Crystal record: NbZrSi2O8 (P-4m2)

NbZrSi2O8 was derived from HfZrTi2O8 (P-4m2; itself made from HfO2 by substitution) by replacing Hf by Nb, then replacing Ti by Si.

PBEsol: plane-wave DFT (VASP), gave the structure
MACE-MPA-0: machine-learned potential, relaxed for itself

Computing times, on virtual CPUs of a shared server
Method | k-points | One run
PBEsol (VASP) | 9×9×3 | 2.2 min on 1 CPU
MACE-MPA-0 | n/a | under 1 s on 1 CPU
One run is the wall time to compute the 12-atom cell from scratch, at fixed geometry with those k-points, plus any analysis of its bands, orbitals and charges, which differs between methods.

A machine-learned potential finds that this structure, once disturbed, distorts and gains at least 287 meV per atom. The density of states is a broadened average over interpolated bands, and can be 20% or more from the value at the Fermi level itself. The orbitals' densities at the program's own Fermi level add up to more than the PBEsol density of states. Two such values in three are over 10% too low, and some by half.

The crystal is tetragonal, P-4m2 (No. 115), with a = 3.350 Å, c = 10.538 Å. Its sites are O 2g (0, 1/2, 0.3275), 2g (1/2, 0, 0.4146), 2g (1/2, 0, 0.1800), 2g (0, 1/2, 0.0982); Si 2f (1/2, 1/2, 0.2465); Zr 1a (0, 0, 0); Nb 1d (0, 0, 1/2).

Method | Formation energy (eV/atom) | Volume per atom (Å³) | Density of states within 0.4 eV of E_F (states/eV per atom)
PBEsol | −2.484 | 9.86 | 0.22
MACE-MPA-0 | −2.532 | 10.14 | n/a

It has no band gap in PBEsol, and the states at the Fermi level are mainly Nb d.

At 0 K, MACE-MPA-0 finds it unstable, with imaginary vibration at the zone centre (down to 180i cm⁻¹).